Ta3SnSe6 (P63/mcm)

Ta3SnSe6 was modelled from Ta3SnS6 (P63/mcm) by replacing S by Se.

VASP relaxed the cell in PBE, with PBE PAW potentials (Se, Sn_d, Ta_pv), a 520 eV cutoff, Gaussian smearing of 0.1 eV. A copy was also relaxed with the machine-learned potential MACE-MPA-0.

Computing times, on virtual CPUs of a shared server
Method | k-points | One run
PBE (VASP) | 7×7×3 | 2.5 min on 8 CPUs
MACE-MPA-0 | n/a | under 1 s on 1 CPU
One run is the wall time to compute the 20-atom cell from scratch, at fixed geometry with those k-points, plus any analysis of its bands, orbitals and charges, which differs between methods.

The density of states is a broadened average over interpolated bands, and can be 20% or more from the value at the Fermi level itself.

{"space_group": "P63/mcm (No. 193)", "abc_angstrom": [6.055, 6.055, 15.347], "angles": [90, 90, 120], "sites": [["Se", "12k", 0, 0.3369, 0.1415], ["Sn", "2b", 0, 0, 0], ["Ta", "4c", 0.3333, 0.6667, 0.25], ["Ta", "2a", 0, 0, 0.25]]}

At 0 K, MACE-MPA-0 finds no imaginary vibration in a supercell of 80 atoms.

Property | PBE | MACE-MPA-0
Formation energy (eV/atom) | −0.758 | −0.729
Volume per atom (Å³) | 24.36 | 24.23
Bulk modulus (GPa) | n/a | 58
Density of states within 0.4 eV of E_F (states/eV per atom) | 0.32 | n/a

It has no band gap in PBE, and the states at the Fermi level are mainly Ta d.